Crystal record: Ti3SnC (Pm-3m)

This crystal was built from Ti3GaC (Pm-3m) by replacing Ga by Sn.

We optimised the atoms and lattice with plane-wave r2SCAN in our DFT code, keeping the symmetry. For comparison we relaxed it with the hybrid HSE06 (our DFT code).

Computing times, on virtual CPUs of a shared AMD EPYC server
Method | k-points | One run
r2SCAN (our DFT code) | 8×8×8 | 13 s on 1 CPU
r2SCAN (VASP) | 8×8×8 | not given
rSCAN (VASP) | 8×8×8 | not given
HSE06 (our DFT code) | 7×7×7 | 33 s on 2 CPUs
PBEsol+DMFT (w2dynamics) | 16×16×16 | not given
One run is the wall time to compute the 5-atom cell from scratch, at fixed geometry with those k-points, plus any analysis of its bands, orbitals and charges, which differs between methods. DMFT's k-points and times are for primitive cells, which can have fewer atoms, and one run covers its bands and all the iterations of its loop.

The formation energy's elemental references include diamond-cubic C. The plasma energy is the unscreened one, from the bands' slopes on the Fermi surface, which was sampled on a fine grid of its own, and not on the k-mesh. It is not the plasmon's energy, which is shifted by transitions between bands. Among metals that have been measured, Drude fits to optical data mostly come within 10% of such values for simple and noble metals. They are up to about 40% lower for transition metals and their compounds, and lower still for strongly correlated ones. The product ρλ of resistivity and mean free path follows from the Fermi surface alone, which was sampled on a fine grid of its own, and not on the k-mesh. It assumes one mean free path λ for all electrons, and gives neither ρ nor λ by itself. The smaller it is, the less resistivity a thin film's or wire's surfaces add. As a guide to real films it is rough: among metals that have been measured, fits to resistivity against thickness match it for some, and are larger for most, at times tenfold. HSE06 tends to make a metal's bands too wide and its moments too large, so a GGA is often nearer to measurement.

The crystal is cubic (Pm-3m). Its primitive cell in JSON:
{"lattice_angstrom": [[4.2296, 0.0, 0.0], [0.0, 4.2296, 0.0], [0.0, 0.0, 4.2296]], "species": ["C", "Ti", "Ti", "Ti", "Sn"], "fractional": [[0.5, 0.5, 0.5], [0.0, 0.5, 0.5], [0.5, 0.0, 0.5], [0.5, 0.5, 0.0], [0.0, 0.0, 0.0]]}

At 0 K, r2SCAN finds no imaginary vibration at the zone centre, though HSE06 finds it unstable against strain.

Property | r2SCAN | HSE06
Formation energy (eV/atom) | −0.676 | −0.649
Volume per atom (Å³) | 15.13 | 14.88
Drude plasma energy (mean over directions), in eV | 2.02 | n/a
Resistivity times mean free path, ρλ (mean over directions), in 10⁻¹⁶ Ω m² | 20.2 | n/a

It has no band gap in r2SCAN, and the states at the Fermi level are mainly Ti d. It has none in HSE06 either. Dynamical mean-field theory (PBEsol+DMFT in w2dynamics; U = 3.7 eV and J = 0.57 eV on Ti d) describes the paramagnet at 600 K. Such results depend on U and J. The paramagnet is a Fermi liquid. It has a mass enhancement of 1.3 and no large unscreened d moment.